Relaxed structures: BaIrGe

In BaIrGe, every Ge atom was replaced by Sn or Pb. Each began in the structure of BaIrGe, and the atoms and the lattice relaxed within its symmetry.

BaIrGe (P4/nmm), relaxed in PBEsol (GPAW):
{"group": "P4/nmm", "origin": 2, "cell": {"a": 4.182, "c": 9.424}, "sites": [["Ba", "2c", 0.25, 0.25, 0.7033], ["Ge", "2c", 0.25, 0.25, 0.1397], ["Ir", "2a", 0.25, 0.75, 0]]}

BaIrGe (P4/nmm), relaxed in SOGGA (VASP) (doubtful: it relaxed to a cell whose proportions differ from the given one's by over 8%):
{"group": "P4/nmm", "origin": 2, "cell": {"a": 4.176, "c": 9.048}, "sites": [["Ba", "2c", 0.25, 0.25, 0.6991], ["Ge", "2c", 0.25, 0.25, 0.1456], ["Ir", "2a", 0.25, 0.75, 0]]}

BaIrGe (P4/nmm), relaxed in HSE06 (VASP):
{"group": "P4/nmm", "origin": 2, "cell": {"a": 4.2, "c": 9.891}, "sites": [["Ba", "2c", 0.25, 0.25, 0.713], ["Ge", "2c", 0.25, 0.25, 0.1305], ["Ir", "2a", 0.25, 0.75, 0]]}

BaIrSn (P4/nmm), relaxed in PBEsol (GPAW):
{"group": "P4/nmm", "origin": 2, "cell": {"a": 4.493, "c": 8.154}, "sites": [["Ba", "2c", 0.25, 0.25, 0.6816], ["Ir", "2a", 0.25, 0.75, 0], ["Sn", "2c", 0.25, 0.25, 0.1748]]}

BaIrSn (P4/nmm), relaxed in SOGGA (VASP):
{"group": "P4/nmm", "origin": 2, "cell": {"a": 4.48, "c": 8.063}, "sites": [["Ba", "2c", 0.25, 0.25, 0.6823], ["Ir", "2a", 0.25, 0.75, 0], ["Sn", "2c", 0.25, 0.25, 0.1774]]}

BaIrSn (P4/nmm), relaxed in HSE06 (VASP):
{"group": "P4/nmm", "origin": 2, "cell": {"a": 4.526, "c": 8.369}, "sites": [["Ba", "2c", 0.25, 0.25, 0.6886], ["Ir", "2a", 0.25, 0.75, 0], ["Sn", "2c", 0.25, 0.25, 0.1684]]}

BaIrPb (P4/nmm), unstable to distortion according to a learned potential, relaxed in PBEsol (GPAW):
{"group": "P4/nmm", "origin": 2, "cell": {"a": 4.594, "c": 8.076}, "sites": [["Ba", "2c", 0.25, 0.25, 0.6907], ["Ir", "2a", 0.25, 0.75, 0], ["Pb", "2c", 0.25, 0.25, 0.1868]]}

BaIrPb (P4/nmm), unstable to distortion according to a learned potential, relaxed in SOGGA (VASP):
{"group": "P4/nmm", "origin": 2, "cell": {"a": 4.577, "c": 7.988}, "sites": [["Ba", "2c", 0.25, 0.25, 0.6917], ["Ir", "2a", 0.25, 0.75, 0], ["Pb", "2c", 0.25, 0.25, 0.1897]]}

BaIrPb (P4/nmm), unstable to distortion according to a learned potential, relaxed in HSE06 (VASP):
{"group": "P4/nmm", "origin": 2, "cell": {"a": 4.629, "c": 8.286}, "sites": [["Ba", "2c", 0.25, 0.25, 0.6974], ["Ir", "2a", 0.25, 0.75, 0], ["Pb", "2c", 0.25, 0.25, 0.1807]]}

BaIrSn (P4/nmm), held on the lattice of BaIrGe, relaxed in r2SCAN (VASP):
{"group": "P4/nmm", "origin": 2, "cell": {"a": 4.205, "c": 10.0}, "sites": [["Ba", "2c", 0.25, 0.25, 0.6862], ["Ir", "2a", 0.25, 0.75, 0], ["Sn", "2c", 0.25, 0.25, 0.1539]]}

BaIrSn (P4/nmm), held on the lattice of BaIrGe, relaxed in PBEsol (GPAW):
{"group": "P4/nmm", "origin": 2, "cell": {"a": 4.181, "c": 9.43}, "sites": [["Ba", "2c", 0.25, 0.25, 0.6774], ["Ir", "2a", 0.25, 0.75, 0], ["Sn", "2c", 0.25, 0.25, 0.1642]]}

BaIrSn (P4/nmm), held on the lattice of BaIrGe, relaxed in SOGGA (VASP) (doubtful: it relaxed to a cell whose proportions differ from the given one's by over 8%):
{"group": "P4/nmm", "origin": 2, "cell": {"a": 4.176, "c": 9.05}, "sites": [["Ba", "2c", 0.25, 0.25, 0.6738], ["Ir", "2a", 0.25, 0.75, 0], ["Sn", "2c", 0.25, 0.25, 0.1712]]}

BaIrSn (P4/nmm), held on the lattice of BaIrGe, relaxed in HSE06 (VASP):
{"group": "P4/nmm", "origin": 2, "cell": {"a": 4.202, "c": 9.922}, "sites": [["Ba", "2c", 0.25, 0.25, 0.6876], ["Ir", "2a", 0.25, 0.75, 0], ["Sn", "2c", 0.25, 0.25, 0.1531]]}
